Orthorhombic RbTbNiS3 from first principles

The starting structure is that of CsHoCoSe3 (Cmcm), with Ho replaced by Tb, Co replaced by Ni, Cs replaced by Rb, and Se replaced by S.

VASP relaxed the atoms and the lattice in PBE, with PBE PAW potentials (S, Ni_pv, Rb_sv, Tb_3), a 520 eV cutoff, Gaussian smearing of 0.05 eV and 6×2×2 k-points along the computed cell's own vectors. The spins are collinear and spin–orbit coupling is left out, so no moment has an orbital part. An atom's moment is the part within a sphere round it, so the atoms' moments needn't add up to the cell's. In a test, such moments on V to Ni lay typically 0.2 to 0.4 μB from measured ordered moments. In a test, a search of spin orders like the one below ended with antiparallel spins for three in four known antiferromagnets, and with parallel ones for seven in eight ferromagnets.

Computing times, on virtual CPUs of a shared server
Method | k-points | Work | Runs | Total CPU time
PBE (VASP) | 6×2×2 | 1 cell of 24 atoms, relaxed | 10 | 6.7 h
A total includes any relaxation, mostly from another method's geometry, and further runs for band edges, spin states, other properties or references, whose cells and meshes can differ.

The 4f electrons of Tb are frozen in the core, as in Tb³⁺, so no computed moment includes theirs. By Hund's rules the free ion has 9 μB, from spin and orbit together, and a crystal's field can lower that. The PBE formation energy is against the pure elements, each relaxed by the same method. It includes the fitted corrections of Wang et al. (2021) that the Materials Project uses: −0.503 eV for each S. In a test on known compounds, such values lay typically 0.05 eV per atom from measured enthalpies, and over 0.18 in one case of ten. It doesn't show whether the crystal is stable against other compounds.

The crystal is orthorhombic (Cmcm). Its 24-atom cell in extended XYZ format, in Å:
24
Lattice="3.9804 0 0 0 0 10.5205 0 -14.6535 0" pbc="T T T"
S 0 -13.917 7.89
S 1.99 -8.063 2.63
S 0 -9.056 9.768
S 1.99 -12.924 0.753
S 1.99 -12.924 4.508
S 0 -9.056 6.013
S 1.99 -6.591 7.89
S 0 -0.736 2.63
S 1.99 -1.73 9.768
S 0 -5.597 0.753
S 0 -5.597 4.508
S 1.99 -1.73 6.013
Ni 1.99 -14.186 2.63
Ni 0 -7.794 7.89
Ni 0 -6.859 2.63
Ni 1.99 -0.467 7.89
Rb 1.99 -11.107 7.89
Rb 0 -10.873 2.63
Rb 0 -3.78 7.89
Rb 1.99 -3.546 2.63
Tb 0 0 5.26
Tb 0 0 0
Tb 1.99 -7.327 5.26
Tb 1.99 -7.327 0

Spin moments in μB, without the 4f electrons of Tb, in the same order of atoms:
PBE: 0.17 −0.17 −0.13 0.13 0.13 −0.13 −0.17 0.17 0.13 −0.13 −0.13 0.13 1.13 −1.13 −1.13 1.13 0.00 0.00 0.00 0.00 0.00 0.00 0.00 0.00

Property | Method and value
Net spin moment of the 24-atom cell, without the 4f electrons of Tb | PBE gives 0.00 μB
Formation energy | PBE gives −1.533 eV/atom
Volume | PBE gives 25.57 Å³ per atom

In PBE the state given has antiparallel spins that cancel, and no gap or one of under 0.1 eV. Its spins started with sizes of 3 μB on Ni. The cell was doubled to hold this order. The crystal was first relaxed from a start with parallel spins, and two other patterns of signs were then tried at that geometry. The lower lay 2 meV per atom of Ni below the first state, so it was relaxed in its turn and is the one given. The first had parallel spins, with a net moment of 7.66 μB for this cell. So small a difference leaves the true order open. The relaxation kept the symmetry of the atoms and their starting spins. Any distortions of under 0.02 Å were then averaged out.